MnWCo3 (Cc)

MnWCo3 was modelled from Ta2Co3 (Fdd2) by replacing 50% of the Ta by W in an ordered pattern, then replacing Ta by Mn.

Method
We optimised the atoms and lattice with plane-wave PBEsol, keeping the symmetry. We then ran the hybrid HSE06 on the result. For comparison we relaxed it with the machine-learned potential PET-OMat-S.

Computing times, on virtual CPUs of a shared AMD EPYC server
Method | k-points | One run
PBEsol | 7×7×7 | 2.3 min on 2 CPUs
HISS | 7×7×7 | 2.7 min on 16 CPUs
HSE06 | 7×7×7 | 2.8 min on 16 CPUs
PET-OMat-S | n/a | under 1 s on 1 CPU
One run is the wall time to compute the 10-atom cell from scratch, at fixed geometry with those k-points, plus any analysis of its bands, orbitals and charges, which differs between methods.

The formation energy's elemental references include antiferromagnetic fcc Mn. HSE06 tends to make a metal's bands too wide and its moments too large, so a GGA is often nearer to measurement. Bulk MnWCo3 was computed with parallel spins. At its relaxed geometry under PBEsol, the lower of two antiparallel starts ends within 15 meV per magnetic atom, so the true order is left open.

Structure
The crystal is monoclinic (Cc). Its primitive cell in extended XYZ format, in Å:
10
Lattice="0 6.0232 2.2363 4.2618 0 2.2336 4.2618 6.0232 0.0027" pbc="T T T"
Co 4.311 6.017 4.243
Co 2.082 3.005 0.892
Co 4.686 4.848 2.151
Co 3.865 7.205 2.149
Co 5.969 7.859 3.269
Co 6.79 10.217 3.267
Mn 4.513 9.652 2.307
Mn 1.88 0.617 1.187
W 3.967 2.395 2.288
W 2.426 5.406 1.172

Properties
Method | Formation energy (eV/atom) | Spin moment per atom (μB) | Volume per atom (Å³) | Bulk modulus (GPa)
PBEsol | 0.083 | 0.76 | 11.47 | n/a
HSE06 | n/a | 1.43 | n/a | n/a
PET-OMat-S | 0.087 | n/a | 12.02 | 186

It has no band gap in PBEsol, and the states at the Fermi level are mainly Co d and Mn d. It has none in HISS or HSE06 either. r2SCAN in a DFT program has no result, as its relaxation didn't settle in 14 steps.

Stability
At 0 K, PET-OMat-S finds no imaginary vibration in a supercell of 80 atoms. In PBEsol it is unstable against its elements.